Tetragonal Pd12In3Sn from first principles

Pd12In3Sn was derived from Ag12In3Sn (P4/mmm) by replacing Ag by Pd.

How was it computed?
We optimised the atoms and lattice with plane-wave r2SCAN, keeping the symmetry. For comparison we relaxed it with the hybrid HSE06, PBEsol and the machine-learned potential SevenNet-l3i5.

Computing times, on virtual CPUs of a shared AMD EPYC server
Method | k-points | One run
r2SCAN | 7×7×2 | 80 s on 1 CPU
PBEsol | 7×7×2 | 36 s on 1 CPU
r2SCAN+rVV10 | 7×7×2 | 29 s on 2 CPUs
HSEsol | 7×7×2 | 40 s on 8 CPUs
HSE06 | 7×7×2 | 43 s on 8 CPUs
SevenNet-l3i5 | n/a | under 1 s on 1 CPU
One run is the wall time to compute the 16-atom cell from scratch, at fixed geometry with those k-points, plus any analysis of its bands, orbitals and charges, which differs between methods.

HSE06 tends to make a metal's bands too wide and its moments too large, so a GGA is often nearer to measurement. The density of states is a broadened average over interpolated bands, and can be 20% or more from the value at the Fermi level itself.

What does the calculation predict?
Property | Method and value
Formation energy (eV/atom) | r2SCAN gives −0.484, HSE06 gives −0.629, PBEsol gives −0.467, SevenNet-l3i5 gives −0.463
Volume per atom (Å³) | r2SCAN gives 16.00, HSE06 gives 16.03, PBEsol gives 15.66, SevenNet-l3i5 gives 16.56
Bulk modulus (GPa) | SevenNet-l3i5 gives 145
Density of states within 0.4 eV of E_F (states/eV per atom) | r2SCAN gives 0.68, HSE06 gives 0.48, PBEsol gives 0.73
Highest phonon at Γ (cm⁻¹) | PBEsol gives 206, SevenNet-l3i5 gives 178

It has no band gap in r2SCAN, and the states at the Fermi level are mainly Pd d. It has none in HSEsol or HSE06 either.

What is known of its stability?
At 0 K, PBEsol finds no imaginary vibration at the zone centre.

Where are the atoms?
The crystal is tetragonal (P4/mmm). Its primitive cell in extended XYZ format, in Å:
16
Lattice="4.003 0 0 0 4.003 0 0 0 15.9796" pbc="T T T"
Pd 0 0 0
Pd 0 0 7.99
Pd 0 0 4.008
Pd 0 0 11.971
Pd 0 2.001 1.998
Pd 0 2.001 13.982
Pd 2.001 0 1.998
Pd 2.001 0 13.982
Pd 0 2.001 6.007
Pd 0 2.001 9.972
Pd 2.001 0 6.007
Pd 2.001 0 9.972
In 2.001 2.001 0
In 2.001 2.001 3.988
In 2.001 2.001 11.992
Sn 2.001 2.001 7.99